Relaxed structures: MnBiSbTe4

In a sheet of MnBiSbTe4, one Sb atom in 4 was replaced by Si or Sn. All runs used one cell of 28 atoms, in which the atoms and the in-plane lattice relaxed.

A sheet of MnBiSbTe4, spin-polarized, relaxed in PBEsol (VASP):
28
Lattice="8.4491 0 0 -4.2245 7.3171 0 0 0 23.6933" pbc="T T F"
Te 0 0 6.521
Te 4.225 0 6.521
Te -2.112 3.659 6.521
Te 2.112 3.659 6.521
Bi 0 2.439 8.285
Bi 4.225 2.439 8.285
Bi -2.112 6.098 8.285
Bi 2.112 6.098 8.285
Te 2.112 1.22 10.45
Te 6.337 1.22 10.45
Te 0 4.878 10.45
Te 4.225 4.878 10.45
Mn 0 0 11.946
Mn 4.225 0 11.946
Mn -2.112 3.659 11.946
Mn 2.112 3.659 11.946
Te 0 2.439 13.454
Te 4.225 2.439 13.454
Te -2.112 6.098 13.454
Te 2.112 6.098 13.454
Sb 2.112 1.22 15.5
Sb 6.337 1.22 15.5
Sb 0 4.878 15.5
Sb 4.225 4.878 15.5
Te 0 0 17.179
Te 4.225 0 17.179
Te -2.112 3.659 17.179
Te 2.112 3.659 17.179

Si substituting for Sb in a sheet of MnBiSbTe4, 1 in 4, spin-polarized, relaxed in PBEsol (VASP):
28
Lattice="8.3587 0 0 -4.1793 7.2388 0 0 0 23.6933" pbc="T T F"
Te -2.09 3.619 6.498
Te 2.09 3.628 6.499
Te 0.008 7.234 6.499
Te 4.172 7.234 6.499
Bi 0.001 2.412 8.283
Bi 4.178 2.412 8.283
Bi -2.09 6.034 8.283
Bi 2.09 6.032 8.313
Te 2.09 1.206 10.462
Te 6.269 1.222 10.473
Te -0.014 4.818 10.473
Te 4.193 4.818 10.473
Mn 0.002 0.001 11.967
Mn 4.177 0.001 11.967
Mn 2.09 3.617 11.967
Mn -2.09 3.619 12.05
Te 0.044 2.388 13.499
Te 4.136 2.388 13.499
Te 2.09 6.032 13.463
Te -2.09 6.083 13.499
Si 2.09 1.206 15.432
Sb 6.269 1.212 15.518
Sb -0.005 4.823 15.518
Sb 4.184 4.823 15.518
Te 0.194 0.112 17.062
Te 3.986 0.112 17.062
Te 2.09 3.396 17.062
Te -2.09 3.619 17.214

Sn substituting for Sb in a sheet of MnBiSbTe4, 1 in 4, spin-polarized, relaxed in PBEsol (VASP):
28
Lattice="8.4142 0 0 -4.2071 7.2869 0 0 0 23.6933" pbc="T T F"
Te -2.104 3.643 6.508
Te 2.104 3.646 6.497
Te 0.002 7.286 6.497
Te 4.205 7.286 6.497
Bi 0.005 2.426 8.274
Bi 4.202 2.426 8.274
Bi -2.104 6.078 8.274
Bi 2.104 6.072 8.285
Te 2.104 1.214 10.444
Te 6.311 1.215 10.44
Te 0 4.858 10.44
Te 4.207 4.858 10.44
Mn 0.002 0.001 11.954
Mn 4.205 0.001 11.954
Mn -2.104 3.643 11.961
Mn 2.104 3.641 11.954
Te -0.015 2.438 13.432
Te 4.222 2.438 13.432
Te -2.104 6.055 13.432
Te 2.104 6.072 13.465
Sn 2.104 1.214 15.468
Sb 6.311 1.199 15.537
Sb 0.013 4.866 15.537
Sb 4.194 4.866 15.537
Te -2.104 3.643 17.211
Te 2.104 3.652 17.198
Te 0.007 7.283 17.198
Te 4.2 7.283 17.198
